Relaxed structures: MoIr

In MoIr, every Ir atom was replaced by Ag or Pt. Each began in the structure of MoIr, and the atoms and the lattice relaxed within its symmetry.

MoIr (Pmma), relaxed in PW91 (SIESTA):
{"group": "Pmma", "cell": {"a": 4.455, "b": 2.777, "c": 4.844}, "sites": [["Ir", "2f", 0.25, 0.5, 0.3244], ["Mo", "2e", 0.25, 0, 0.8286]]}

MoAg (Pmma), unstable to distortion according to a learned potential, relaxed in PW91 (SIESTA):
{"group": "Pmma", "cell": {"a": 4.651, "b": 2.691, "c": 5.3}, "sites": [["Ag", "2f", 0.25, 0.5, 0.364], ["Mo", "2e", 0.25, 0, 0.8735]]}

MoPt (Pmma), relaxed in PW91 (SIESTA):
{"group": "Pmma", "cell": {"a": 4.511, "b": 2.752, "c": 4.966}, "sites": [["Mo", "2e", 0.25, 0, 0.8361], ["Pt", "2f", 0.25, 0.5, 0.3348]]}

MoAg (Pmma), held on the lattice of MoIr, relaxed in r2SCAN (our DFT code):
{"group": "Pmma", "cell": {"a": 4.428, "b": 2.758, "c": 4.823}, "sites": [["Ag", "2f", 0.25, 0.5, 0.3536], ["Mo", "2e", 0.25, 0, 0.8572]]}

MoAg (Pmma), held on the lattice of MoIr, relaxed in PW91 (SIESTA):
{"group": "Pmma", "cell": {"a": 4.455, "b": 2.777, "c": 4.844}, "sites": [["Ag", "2f", 0.25, 0.5, 0.3523], ["Mo", "2e", 0.25, 0, 0.8568]]}
